Relaxed structures: PbSi5C6

In PbSi5C6, every Pb atom was replaced by Ge or Sn. Each began in the structure of PbSi5C6, and the atoms and the lattice relaxed within its symmetry.

GeSi5C6 (Cm), relaxed in PBEsol (VASP):
{"group": "Cm", "cell": {"a": 16.14, "b": 3.107, "c": 5.38, "beta": 109.44}, "sites": [["C", "2a", 0.0003, 0, 0.0012], ["C", "2a", 0.1625, 0.5, 0.9957], ["C", "2a", 0.1669, 0, 0.5002], ["C", "2a", 0.3347, 0.5, 0.5107], ["C", "2a", 0.3361, 0, 0.9935], ["C", "2a", 0.4995, 0, 0.4988], ["Ge", "2a", 0.2918, 0.5, 0.1246], ["Si", "2a", 0.1239, 0, 0.1249], ["Si", "2a", 0.1242, 0.5, 0.623], ["Si", "2a", 0.2921, 0, 0.6259], ["Si", "2a", 0.4589, 0.5, 0.6271], ["Si", "2a", 0.4592, 0, 0.1245]]}

GeSi5C6 (Cm), held on the lattice of PbSi5C6, relaxed in PBEsol (VASP):
{"group": "Cm", "cell": {"a": 16.596, "b": 3.179, "c": 5.523, "beta": 109.41}, "sites": [["C", "2a", 0.0003, 0, 0.0012], ["C", "2a", 0.1625, 0.5, 0.9955], ["C", "2a", 0.1669, 0, 0.5002], ["C", "2a", 0.3348, 0.5, 0.5109], ["C", "2a", 0.3362, 0, 0.9933], ["C", "2a", 0.4996, 0, 0.4987], ["Ge", "2a", 0.2918, 0.5, 0.1245], ["Si", "2a", 0.1238, 0, 0.1246], ["Si", "2a", 0.1242, 0.5, 0.6232], ["Si", "2a", 0.2922, 0, 0.6264], ["Si", "2a", 0.4588, 0.5, 0.627], ["Si", "2a", 0.459, 0, 0.1244]]}
